Relaxed structures: In5Ga3Se8

In In5Ga3Se8, one Se atom in 16 (site 8 of 8) was replaced by S, Sb or I. All runs used one cell of 32 atoms, in which the atoms and the lattice relaxed.

In5Ga3Se8 (Pm), relaxed in r2SCAN+rVV10:
{"group": "Pm", "cell": {"a": 6.788, "b": 3.913, "c": 16.59, "beta": 90.04}, "sites": [["Ga", "1a", 0.6681, 0, 0.9173], ["Ga", "1b", 0.1663, 0.5, 0.9173], ["Ga", "1b", 0.4941, 0.5, 0.4152], ["In", "1a", 0.0016, 0, 0.5856], ["In", "1a", 0.0038, 0, 0.4193], ["In", "1a", 0.6686, 0, 0.075], ["In", "1b", 0.1662, 0.5, 0.0747], ["In", "1b", 0.4962, 0.5, 0.574], ["Se", "1a", 0.3342, 0, 0.8521], ["Se", "1a", 0.3345, 0, 0.1538], ["Se", "1a", 0.6528, 0, 0.3487], ["Se", "1a", 0.659, 0, 0.6565], ["Se", "1b", 0.1734, 0.5, 0.6627], ["Se", "1b", 0.1801, 0.5, 0.3413], ["Se", "1b", 0.8336, 0.5, 0.8509], ["Se", "1b", 0.8343, 0.5, 0.1555]]}

S substituting for Se (site 8 of 8) in In5Ga3Se8 (Pm), 1 in 16, relaxed in r2SCAN+D3(BJ):
32
Lattice="0 -7.8106 0 6.7752 -3.9053 -0.0041 -0.0098 3.9053 16.5857" pbc="T T T"
Ga 5.643 -9.763 1.38
Ga 2.25 -7.813 1.382
Ga 5.647 -5.858 1.379
Ga 2.25 -3.903 1.382
Se 4.511 -7.808 2.464
Se 1.126 -5.858 2.475
Se 4.511 -3.908 2.464
Se 1.123 -1.953 2.484
Se 5.596 -1.953 5.572
S 5.602 -5.858 5.727
Se 2.308 -3.903 5.676
Se 2.308 -0.002 5.676
In 6.751 -7.793 6.842
In 6.751 -3.923 6.842
In 3.429 -5.858 7.038
In 3.411 -1.953 7.051
In 6.742 -7.807 9.604
In 6.742 -3.909 9.604
Ga 3.428 -5.858 9.676
Ga 3.423 -1.953 9.685
Se 2.346 -3.908 10.778
Se 2.346 0.002 10.778
Se 5.55 -5.858 10.908
Se 5.553 -1.953 10.901
Se 4.498 -3.905 14.038
Se 1.112 -1.953 14.02
Se 4.498 -0.001 14.038
Se 1.112 1.953 14.015
In 5.635 -5.858 15.354
In 2.236 -3.907 15.352
In 5.638 -1.953 15.354
In 2.236 0.002 15.352

S substituting for Se (site 8 of 8) in In5Ga3Se8 (Pm), 1 in 16, relaxed in rVV10:
32
Lattice="0 -8.0095 0 6.9464 -4.0048 -0.0026 -0.0064 4.0048 16.4078" pbc="T T T"
Ga 5.787 -10.012 1.406
Ga 2.307 -8.012 1.406
Ga 5.791 -6.007 1.41
Ga 2.307 -4.002 1.406
Se 4.626 -8.007 2.51
Se 1.156 -6.007 2.519
Se 4.626 -4.008 2.51
Se 1.153 -2.002 2.532
Se 2.362 -8.013 5.541
Se 2.362 -4.001 5.541
Se 5.739 -2.002 5.453
S 5.746 -6.007 5.611
In 6.923 -7.988 6.732
In 6.923 -4.026 6.732
In 3.511 -6.007 6.915
In 3.489 -2.002 6.935
In 6.922 -8.006 9.544
In 6.922 -4.008 9.544
Ga 3.51 -6.007 9.606
Ga 3.505 -2.002 9.619
Se 2.407 -4.008 10.739
Se 2.407 0.003 10.739
Se 5.696 -2.002 10.848
Se 5.693 -6.007 10.854
Se 4.618 -4.003 13.823
Se 1.146 -2.002 13.795
Se 4.618 -0.001 13.823
Se 1.145 2.002 13.79
In 2.297 -4.007 15.145
In 2.297 0.002 15.145
In 5.784 -6.007 15.152
In 5.788 -2.002 15.155

Sb substituting for Se (site 8 of 8) in In5Ga3Se8 (Pm), 1 in 16, relaxed in r2SCAN+D3(BJ):
32
Lattice="0 -7.8699 0 6.811 -3.9349 0.0189 0.0443 3.9349 16.6708" pbc="T T T"
Ga 5.669 -9.837 1.348
Ga 2.242 -7.865 1.343
Ga 5.657 -5.902 1.348
Ga 2.242 -3.94 1.343
Se 4.515 -7.877 2.408
Se 1.115 -5.902 2.44
Se 4.515 -3.928 2.408
Se 1.113 -1.967 2.422
Sb 5.632 -5.902 5.332
Se 5.691 -1.967 5.75
Se 2.363 -3.953 5.844
Se 2.363 0.018 5.844
In 6.801 -7.801 6.974
In 6.801 -4.004 6.974
In 3.515 -5.902 7.203
In 3.472 -1.967 7.161
In 6.826 -7.879 9.736
In 6.826 -3.926 9.736
Ga 3.478 -5.902 9.836
Ga 3.481 -1.967 9.804
Se 2.397 -3.927 10.909
Se 2.397 -0.008 10.909
Se 5.628 -5.902 11.025
Se 5.614 -1.967 11.028
Se 4.572 -3.936 14.111
Se 1.172 -1.967 14.066
Se 4.572 0.001 14.111
Se 1.17 1.967 14.076
In 5.718 -5.902 15.405
In 2.29 -3.932 15.394
In 5.711 -1.967 15.406
In 2.29 -0.003 15.394

Sb substituting for Se (site 8 of 8) in In5Ga3Se8 (Pm), 1 in 16, relaxed in rVV10:
32
Lattice="0 -8.0673 0 6.9966 -4.0336 -0.0001 -0.0006 4.0336 16.5157" pbc="T T T"
Ga 5.822 -6.05 1.343
Ga 5.831 -10.084 1.371
Ga 2.309 -8.061 1.371
Ga 2.309 -4.04 1.371
Se 4.649 -8.067 2.446
Se 4.649 -4.034 2.446
Se 1.155 -6.05 2.498
Se 1.151 -2.017 2.467
Sb 5.767 -6.05 5.222
Se 5.811 -2.017 5.618
Se 2.386 -8.047 5.711
Se 2.386 -4.054 5.711
In 6.97 -8.007 6.85
In 6.97 -4.094 6.85
In 3.525 -2.017 7.032
In 3.597 -6.05 7.066
In 6.992 -8.079 9.665
In 6.992 -4.022 9.665
Ga 3.541 -2.017 9.73
Ga 3.533 -6.05 9.753
Se 2.437 -4.024 10.87
Se 2.437 -0.009 10.87
Se 5.753 -6.05 10.956
Se 5.738 -2.017 10.97
Se 4.647 -4.04 13.906
Se 1.154 -2.017 13.87
Se 4.647 0.006 13.906
Se 1.16 2.017 13.878
In 5.832 -6.05 15.218
In 2.31 -4.028 15.212
In 5.825 -2.017 15.197
In 2.31 -0.005 15.212

I substituting for Se (site 8 of 8) in In5Ga3Se8 (Pm), 1 in 16, relaxed in r2SCAN+D3(BJ):
32
Lattice="0 -7.8715 0 6.8233 -3.9357 -0.0112 -0.0264 3.9357 16.7542" pbc="T T T"
Ga 5.699 -9.839 1.324
Ga 2.267 -7.867 1.326
Ga 5.695 -5.904 1.317
Ga 2.267 -3.94 1.326
Se 4.549 -7.872 2.383
Se 1.143 -5.904 2.423
Se 4.549 -3.935 2.383
Se 1.146 -1.968 2.409
I 5.659 -5.904 5.585
Se 5.595 -1.968 5.628
Se 2.341 -3.904 5.742
Se 2.341 -0.032 5.742
In 0.12 -4.187 7.079
In 0.12 0.251 7.079
In 3.435 -1.968 7.167
In 3.122 -5.904 7.272
In 6.77 -7.853 9.796
In 6.77 -3.954 9.796
Ga 3.43 -1.968 9.816
Ga 3.412 -5.904 9.878
Se 2.348 -3.919 10.922
Se 2.348 -0.016 10.922
Se 5.567 -1.968 11.029
Se 5.552 -5.904 11.087
Se 1.105 -1.968 14.133
Se 1.11 1.968 14.138
Se 4.516 -3.938 14.166
Se 4.516 0.002 14.166
In 5.67 -5.904 15.464
In 2.235 -3.932 15.461
In 5.667 -1.968 15.458
In 2.235 -0.004 15.461

I substituting for Se (site 8 of 8) in In5Ga3Se8 (Pm), 1 in 16, relaxed in rVV10:
32
Lattice="0 -8.0719 0 6.9916 -4.036 -0.0111 -0.0269 4.036 16.646" pbc="T T T"
Ga 5.834 -6.054 1.323
Ga 5.843 -10.09 1.352
Ga 2.317 -8.062 1.35
Ga 2.317 -4.046 1.35
Se 4.659 -8.072 2.426
Se 4.659 -4.036 2.426
Se 1.169 -6.054 2.485
Se 1.171 -2.018 2.451
I 5.803 -6.054 5.403
Se 5.753 -2.018 5.548
Se 2.4 -8.077 5.658
Se 2.4 -4.031 5.658
In 0.085 -4.206 6.982
In 0.085 0.17 6.982
In 3.513 -2.018 7.08
In 3.344 -6.054 7.187
In 6.938 -8.069 9.795
In 6.938 -4.039 9.795
Ga 3.502 -2.018 9.782
Ga 3.475 -6.054 9.893
Se 2.403 -4 10.94
Se 2.403 -0.036 10.94
Se 5.681 -2.018 11.043
Se 5.698 -6.054 11.066
Se 4.625 -4.043 14.007
Se 1.128 -2.018 13.969
Se 4.625 0.007 14.007
Se 1.139 2.018 13.973
In 5.81 -6.054 15.333
In 2.286 -4.031 15.322
In 5.806 -2.018 15.305
In 2.286 -0.005 15.322

I substituting for Se (site 8 of 8) in In5Ga3Se8 (Pm), 1 in 16, relaxed in r2SCAN+rVV10:
32
Lattice="0 -7.8666 0 6.8184 -3.9333 -0.0107 -0.0251 3.9333 16.727" pbc="T T T"
Ga 5.694 -9.833 1.324
Ga 2.265 -7.862 1.325
Ga 5.691 -5.9 1.316
Ga 2.265 -3.938 1.325
Se 4.545 -7.868 2.387
Se 1.142 -5.9 2.428
Se 4.545 -3.932 2.387
Se 1.145 -1.967 2.413
I 5.653 -5.9 5.565
Se 5.593 -1.967 5.613
Se 2.339 -3.902 5.727
Se 2.339 -0.031 5.727
In 0.117 -4.179 7.066
In 0.117 0.246 7.066
In 3.433 -1.967 7.155
In 3.122 -5.9 7.26
In 6.767 -7.849 9.784
In 6.767 -3.951 9.784
Ga 3.429 -1.967 9.804
Ga 3.412 -5.9 9.868
Se 2.347 -3.917 10.914
Se 2.347 -0.016 10.914
Se 5.565 -1.967 11.021
Se 5.552 -5.9 11.08
Se 4.514 -3.936 14.134
Se 1.106 -1.967 14.098
Se 4.514 0.002 14.134
Se 1.111 1.967 14.105
In 5.668 -5.9 15.436
In 2.235 -3.929 15.432
In 5.665 -1.967 15.43
In 2.235 -0.004 15.432
